Na2NbBiO6 (R3)

The starting structure is that of LiNbO3 (R-3), with Li replaced by Na and half of the Nb replaced by Bi in one ordered arrangement.

Method
We optimised the atoms and lattice with plane-wave PBEsol in VASP, keeping the symmetry. We then ran the hybrid HSE06@PBE (GPAW) and mBJ (VASP) on the result. For comparison we relaxed it with the machine-learned potential MACE-MPA-0.

Computing times, on virtual CPUs of a shared server
Method | k-points | One run
PBEsol (VASP) | 5×5×5 | not given
mBJ (VASP) | 5×5×5 | not given
HSE06@PBE (GPAW) | 3×3×3 | 97 s on 4 CPUs
MACE-MPA-0 | n/a | under 1 s on 1 CPU
One run is the wall time to compute the 10-atom cell from scratch, at fixed geometry with those k-points, plus any analysis of its bands, orbitals and charges, which differs between methods.

Spin-orbit coupling is left out of the properties listed below, though the crystal holds Bi.

Properties
Property | Method and value
Band gap (eV) | PBEsol gives 1.54, HSE06@PBE gives 2.90, mBJ gives 2.60
Formation energy (eV/atom) | PBEsol gives −1.882, MACE-MPA-0 gives −1.927
Volume per atom (Å³) | PBEsol gives 13.72, MACE-MPA-0 gives 14.22
Bulk modulus (GPa) | MACE-MPA-0 gives 67

In PBEsol the gap is nearly direct; the valence edge is mainly O p.

Stability
At 0 K, MACE-MPA-0 finds no imaginary vibration in a supercell of 80 atoms.

Structure
The crystal is trigonal (R3). Its primitive cell in POSCAR format:
Na2NbBiO6
1.0
2.7508 1.5881 5.2349
-2.7508 1.5881 5.2349
0 -3.1763 5.2349
O Na Nb Bi
6 2 1 1
Direct
0.0227 0.4633 0.7937
0.7937 0.0227 0.4633
0.4633 0.7937 0.0227
0.9678 0.5703 0.1811
0.1811 0.9678 0.5703
0.5703 0.1811 0.9678
0.6398 0.6398 0.6398
0.3606 0.3606 0.3606
0.85 0.85 0.85
0.1508 0.1508 0.1508

Na has 6 O at 2.37 to 2.54 Å; Nb has 6 O at 1.92 to 2.10 Å; Bi has 6 O at 2.08 to 2.18 Å.